Relaxed structures: CdSnO3

In CdSnO3, one Sn atom in 6 was replaced by Sb or Bi. All runs used one cell of 30 atoms, in which the atoms and the lattice relaxed.

Sb substituting for Sn in CdSnO3 (R32), 1 in 6, relaxed in PBEsol (Quantum ESPRESSO):
30
Lattice="-2.7965 4.8436 0 2.7965 4.8436 0 0 0 -14.4384" pbc="T T T"
O 0.948 4.846 -14.436
O -1.87 6.443 -14.436
O 0.922 8.085 -14.436
Sn 0 3.229 -13.544
Cd 0 0 -12.824
O -0.757 1.908 -12.025
O 1.522 3.234 -12.025
O -0.766 4.545 -12.025
Cd 0 6.458 -11.309
Sn 0 3.229 -10.536
O 0.962 4.864 -9.602
O -1.862 6.422 -9.602
O 0.899 8.089 -9.602
Sb 0 0 -8.692
Cd 0 6.458 -8.016
O -0.747 1.305 -7.247
O 2.04 3.544 -7.247
O -1.293 4.838 -7.247
Cd 0 3.229 -6.409
Sn 0 0 -5.665
O 0.931 1.646 -4.835
O -1.836 3.215 -4.835
O 0.905 4.826 -4.835
Sn 0 6.458 -3.905
Cd 0 3.229 -3.151
O -0.77 5.142 -2.412
O 1.525 6.45 -2.412
O -0.755 7.783 -2.412
Cd 0 0 -1.611
Sn 0 6.458 -0.902

Bi substituting for Sn in CdSnO3 (R32), 1 in 6, spin-polarized, relaxed in PBEsol (Quantum ESPRESSO):
30
Lattice="-2.8029 4.8548 0 2.8029 4.8548 0 0 0 -14.5235" pbc="T T T"
Sn 0 3.237 -13.649
Cd 0 0 -12.967
O -0.749 1.9 -12.146
O 1.532 3.256 -12.146
O -0.783 4.554 -12.146
Cd 0 6.473 -11.36
Sn 0 3.237 -10.662
O 0.76 4.897 -9.7
O -1.745 6.602 -9.7
O 0.984 7.919 -9.7
Bi 0 0 -8.834
Cd 0 6.473 -7.997
O -1.257 4.856 -7.185
O 2.029 6.193 -7.185
O -0.772 8.37 -7.185
Cd 0 3.237 -6.394
Sn 0 0 -5.708
O 0.926 1.627 -4.803
O -1.857 3.24 -4.803
O 0.931 4.843 -4.803
Sn 0 6.473 -3.917
Cd 0 3.237 -3.169
O -0.762 5.152 -2.414
O 1.525 6.474 -2.414
O -0.763 7.793 -2.414
Cd 0 0 -1.673
Sn 0 6.473 -0.916
O 0.928 1.611 -0.024
O -1.871 3.245 -0.024
O 0.943 4.853 -0.024
